Relaxed structures: WAl5

In WAl5, one Al atom in 30 (site 3 of 3) was replaced by Mo or Pd. All runs used one cell of 36 atoms, in which the atoms and the lattice relaxed.

Mo substituting for Al (site 3 of 3) in WAl5 (P6322), 1 in 30, relaxed in r2SCAN:
36
Lattice="7.3196 4.2019 -0.0574 0 -8.4038 0.1149 0 0.1208 -8.8558" pbc="T T T"
Al 0.891 -6.913 -8.757
Al 3.276 -2.613 -8.778
Al 5.717 -1.309 -8.779
Al 2.41 1.42 -6.708
Al 7.31 1.464 -6.688
W 4.843 2.822 -6.705
Al 7.298 4.262 -6.69
Al 2.435 -4.152 -6.59
Al 4.876 -2.764 -6.58
Al 4.889 0.022 -6.631
W 0.008 -5.542 -6.535
W 2.402 -1.378 -6.536
Al 4.023 1.471 -4.469
Al 6.49 2.848 -4.488
Al 1.603 -5.544 -4.36
Al 4.063 -4.142 -4.37
Al 1.603 -2.739 -4.381
Al 6.49 -2.727 -4.368
Al 4.023 -1.35 -4.387
Al 1.624 0.06 -4.428
Al 6.513 0.06 -4.428
W 2.402 -6.905 -2.205
Al 4.876 -5.519 -2.161
Al 2.435 -4.131 -2.151
Al 7.298 -4.141 -2.166
W 0.008 -2.741 -2.206
W 4.843 -2.702 -2.151
Al 7.31 -1.343 -2.167
Al 4.889 0.099 -2.225
Al 2.41 -1.299 -2.148
Al 5.717 1.43 -0.077
Al 3.276 -5.67 0.037
Al 0.891 -1.37 0.016
Mo 3.407 0 0
Al 0.829 -4.202 0.057
Al 5.694 -4.202 0.057

Mo substituting for Al (site 3 of 3) in WAl5 (P6322), 1 in 30, relaxed in PBEsol:
36
Lattice="7.3248 4.2061 -0.0583 0 -8.4123 0.1166 0 0.1228 -8.8516" pbc="T T T"
Al 3.283 -2.603 -8.773
Al 5.719 -1.312 -8.775
Al 2.413 1.417 -6.709
Al 7.314 1.467 -6.686
W 4.847 2.827 -6.701
Al 7.303 4.267 -6.687
Al 2.438 -4.157 -6.59
Al 4.88 -2.768 -6.576
Al 4.888 0.024 -6.63
W 0.007 -5.546 -6.533
W 2.405 -1.379 -6.534
Al 4.024 1.479 -4.467
Al 6.493 2.847 -4.485
Al 1.603 -5.553 -4.359
Al 4.07 -4.145 -4.367
Al 1.603 -2.736 -4.376
Al 6.493 -2.725 -4.366
Al 4.024 -1.356 -4.384
Al 1.63 0.061 -4.426
Al 6.524 0.061 -4.426
W 2.405 -6.91 -2.201
Al 4.88 -5.522 -2.159
Al 7.303 -4.144 -2.165
W 0.007 -2.744 -2.202
W 4.847 -2.704 -2.151
Al 7.314 -1.344 -2.166
Al 4.888 0.099 -2.221
Al 2.438 -4.132 -2.145
Al 2.413 -1.294 -2.143
Al 5.719 1.435 -0.076
Al 3.283 -5.686 0.038
Al 0.899 -1.371 0.018
Mo 3.401 0 0
Al 0.899 -7.042 0.098
Al 0.823 -4.206 0.058
Al 5.692 -4.206 0.058

Pd substituting for Al (site 3 of 3) in WAl5 (P6322), 1 in 30, relaxed in r2SCAN:
36
Lattice="7.2563 4.2117 -0.035 0 -8.4234 0.0699 0 0.0734 -8.8872" pbc="T T T"
Al 3.239 -2.664 -8.833
Al 0.873 -1.301 -8.837
Al 4.802 0.006 -6.689
Al 2.431 1.376 -6.734
Al 7.242 1.434 -6.674
Al 7.25 4.249 -6.699
W 0.005 -5.586 -6.636
W 4.829 -5.564 -6.601
Al 2.419 -4.19 -6.641
Al 4.832 -2.774 -6.634
W 2.381 -1.433 -6.55
Al 4.024 1.44 -4.479
Al 6.456 2.835 -4.471
Al 1.605 -5.572 -4.435
Al 4.023 -4.175 -4.409
Al 1.605 -2.778 -4.382
Al 6.456 -2.762 -4.416
Al 4.024 -1.366 -4.409
Al 1.615 0.037 -4.444
Al 6.433 0.037 -4.444
W 2.381 -6.917 -2.268
Al 4.832 -5.576 -2.183
Al 2.419 -4.16 -2.176
Al 7.25 -4.175 -2.188
W 0.005 -2.764 -2.182
W 4.829 -2.786 -2.216
Al 7.242 -1.361 -2.213
Al 2.431 -1.302 -2.153
Al 4.802 0.068 -2.199
Al 0.873 -7.049 0.019
Al 3.239 -5.686 0.016
Al 0.818 -4.212 0.035
Al 5.641 -4.212 0.035
Al 5.631 -1.422 0.011
Pd 3.307 0 0
Al 5.631 1.422 -0.011

Pd substituting for Al (site 3 of 3) in WAl5 (P6322), 1 in 30, relaxed in PBEsol:
36
Lattice="7.2626 4.2162 -0.035 0 -8.4324 0.07 0 0.0736 -8.8832" pbc="T T T"
Al 3.245 -2.656 -8.828
Al 0.879 -1.303 -8.832
Al 4.803 0.004 -6.691
Al 2.433 1.374 -6.733
Al 7.247 1.435 -6.672
Al 7.255 4.252 -6.697
W 0.004 -5.593 -6.633
W 4.833 -5.571 -6.599
Al 2.422 -4.197 -6.641
Al 4.836 -2.778 -6.631
W 2.384 -1.434 -6.547
Al 4.026 1.445 -4.477
Al 6.459 2.834 -4.468
Al 1.604 -5.581 -4.433
Al 4.031 -4.179 -4.407
Al 1.604 -2.778 -4.38
Al 6.459 -2.76 -4.415
Al 4.026 -1.371 -4.406
Al 1.62 0.037 -4.442
Al 6.44 0.037 -4.442
W 2.384 -6.925 -2.266
Al 4.836 -5.581 -2.182
Al 2.422 -4.162 -2.172
Al 7.255 -4.179 -2.187
W 0.004 -2.766 -2.18
W 4.833 -2.788 -2.214
Al 7.247 -1.362 -2.211
Al 2.433 -1.301 -2.15
Al 4.803 0.07 -2.192
Al 0.879 -7.056 0.019
Al 3.245 -5.703 0.015
Al 0.814 -4.216 0.035
Al 5.639 -4.216 0.035
Al 5.639 -1.427 0.012
Pd 3.306 0 0
Al 5.639 1.427 -0.012
